Computed properties of Ca6Al3GaAs8 (P1)

Ca6Al3GaAs8 was modelled from Ca3Al2As4 (C2/c) by replacing 25% of the Al by Ga in an ordered pattern.

r2SCAN: meta-GGA DFT (our DFT code), gave the structure
G0W0@r2SCAN: many-body GW (VASP), at the r2SCAN geometry
PBEsol: plane-wave DFT (our DFT code), relaxed for itself

Computing times, on virtual CPUs of a shared AMD EPYC server
Method | k-points | One run
r2SCAN (our DFT code) | 3×3×3 | 3.5 min on 1 CPU
PBEsol (our DFT code) | 3×3×3 | 98 s on 1 CPU
SCAN (VASP) | 3×3×3 | not given
HSE06 (our DFT code) | 2×2×2 | 61 s on 2 CPUs
G0W0@r2SCAN (VASP) | 2×2×2 | not given
QSGW (VASP) | 1×1×2 | not given
One run is the wall time to compute the 18-atom cell from scratch, at fixed geometry with those k-points, plus any analysis of its bands, orbitals and charges, which differs between methods.

The G0W0@r2SCAN gap is rough, as its basis and k-mesh aren't fully converged.

The crystal is triclinic (P1). Its primitive cell in POSCAR format:
Ca6Al3GaAs8
1.0
0.121 -6.4935 -5.0627
0.134 -6.4871 5.055
-6.6355 -0.0212 -0.0085
Ga Al Ca As
1 3 6 8
Direct
0.0813 0.3246 0.5914
0.9199 0.6726 0.41
0.6724 0.921 0.9109
0.3293 0.0796 0.0878
0.8996 0.1005 0.2517
0.0984 0.9015 0.7508
0.75 0.4934 0.9729
0.2505 0.508 0.0236
0.5039 0.2508 0.5238
0.4952 0.7481 0.4796
0.782 0.4407 0.4759
0.2168 0.5599 0.5221
0.5588 0.2189 0.0228
0.4418 0.782 0.9761
0.0673 0.243 0.942
0.9332 0.7581 0.0614
0.7573 0.9348 0.5621
0.2422 0.0625 0.4351

At 0 K, r2SCAN finds no imaginary vibration at the zone centre.

Method | Band gap (eV) | Formation energy (eV/atom) | Volume per atom (Å³) | Mean static permittivity
r2SCAN | 1.38 | −1.123 | 24.21 | 18.4
G0W0@r2SCAN | 1.92 | n/a | n/a | n/a
PBEsol | 0.88 | −0.931 | 23.62 | n/a

In r2SCAN the valence edge is mainly As p. QSGW tends to overestimate gaps. The self-consistent QSGW in the program VASP gives a band gap of 1.88 eV.